Relaxed structures: Ti2O3

Films of Ti2O3 with (001) faces were cut to different thicknesses. Each has the bulk's composition, and bare surfaces. The in-plane lattice was held at the bulk's, and all atoms relaxed.

Ti2O3 (Pnma), relaxed in PBE (Quantum ESPRESSO):
{"group": "Pnma", "cell": {"a": 7.876, "b": 2.85, "c": 8.196}, "sites": [["O", "4c", 0.0579, 0.75, 0.875], ["O", "4c", 0.1209, 0.25, 0.4476], ["O", "4c", 0.2073, 0.75, 0.1896], ["Ti", "4c", 0.0303, 0.25, 0.6842], ["Ti", "4c", 0.1963, 0.25, 0.0189]]}

The (001) surface of Ti2O3 (Pnma), 4.1 Å film, relaxed in PBE (Quantum ESPRESSO):
10
Lattice="7.8761 0 0 0 2.85 0 0 0 16.1113" pbc="T T F"
O 6.128 0.713 6.495
Ti 4.371 0.713 6.853
O 0.483 2.138 7.149
O 2.933 2.138 7.321
Ti 6.554 2.138 7.959
Ti 1.322 0.713 8.152
O 4.943 0.713 8.79
O 7.393 0.713 8.963
Ti 3.505 2.138 9.258
O 1.748 2.138 9.616

The (001) surface of Ti2O3 (Pnma), 8.2 Å film, relaxed in PBE (Quantum ESPRESSO):
20
Lattice="7.8761 0 0 0 2.85 0 0 0 20.2101" pbc="T T F"
O 5.987 0.713 6.422
O 2.806 2.138 6.796
Ti 4.192 0.713 6.856
O 0.36 2.138 7.034
Ti 1.487 0.713 7.784
Ti 6.444 2.138 7.787
O 4.919 0.713 8.68
O 7.462 0.713 9.048
O 1.896 2.138 9.221
Ti 3.828 2.138 9.772
Ti 7.766 2.138 10.438
O 5.834 2.138 10.989
O 3.524 0.713 11.162
O 0.981 0.713 11.53
Ti 5.425 0.713 12.426
Ti 2.506 2.138 12.423
O 4.298 2.138 13.176
Ti 0.254 0.713 13.354
O 6.744 2.138 13.414
O 2.049 0.713 13.788

The (001) surface of Ti2O3 (Pnma), 12.3 Å film, relaxed in PBE (Quantum ESPRESSO):
30
Lattice="7.8761 0 0 0 2.85 0 0 0 24.3089" pbc="T T F"
O 6.122 0.713 6.451
Ti 4.292 0.713 6.764
O 0.462 2.138 7.192
O 2.915 2.138 7.405
Ti 6.497 2.138 7.807
Ti 1.472 0.713 8.142
O 4.899 0.713 8.585
O 7.41 0.713 9.136
Ti 3.705 2.138 9.547
O 1.665 2.138 9.579
Ti 7.638 2.138 10.633
O 5.568 2.138 10.65
O 3.485 0.713 11.12
O 0.946 0.713 11.707
Ti 5.482 0.713 12.029
Ti 2.395 2.138 12.28
O 6.93 2.138 12.602
O 4.391 2.138 13.189
Ti 0.238 0.713 13.676
O 2.308 0.713 13.659
O 6.211 0.713 14.73
Ti 4.171 0.713 14.762
O 0.466 2.138 15.173
O 2.978 2.138 15.724
Ti 6.404 2.138 16.167
Ti 1.379 0.713 16.502
O 4.961 0.713 16.904
O 7.414 0.713 17.117
Ti 3.584 2.138 17.545
O 1.754 2.138 17.858

The (001) surface of Ti2O3 (Pnma), 16.4 Å film, relaxed in PBE (Quantum ESPRESSO):
40
Lattice="7.8761 0 0 0 2.85 0 0 0 28.4077" pbc="T T F"
O 6.116 0.713 6.451
Ti 4.285 0.713 6.765
O 0.456 2.138 7.189
O 2.909 2.138 7.403
Ti 6.49 2.138 7.806
Ti 1.466 0.713 8.139
O 4.891 0.713 8.584
O 7.406 0.713 9.132
O 1.659 2.138 9.577
Ti 3.698 2.138 9.551
O 5.566 2.138 10.642
Ti 7.642 2.138 10.629
O 3.482 0.713 11.129
O 0.954 0.713 11.714
Ti 5.481 0.713 12.017
Ti 2.393 2.138 12.301
O 6.93 2.138 12.593
O 4.393 2.138 13.189
Ti 0.24 0.713 13.657
O 2.304 0.713 13.702
O 6.242 0.713 14.706
Ti 4.178 0.713 14.751
O 0.455 2.138 15.218
O 2.992 2.138 15.815
Ti 6.331 2.138 16.107
Ti 1.543 0.713 16.39
O 4.892 0.713 16.694
O 7.42 0.713 17.279
O 1.628 2.138 17.765
Ti 3.704 2.138 17.779
O 5.597 2.138 18.831
Ti 7.636 2.138 18.857
O 3.468 0.713 19.276
O 0.953 0.713 19.823
Ti 5.404 0.713 20.269
Ti 2.552 2.138 20.602
O 6.847 2.138 21.005
O 4.394 2.138 21.219
Ti 0.347 0.713 21.643
O 2.178 0.713 21.956
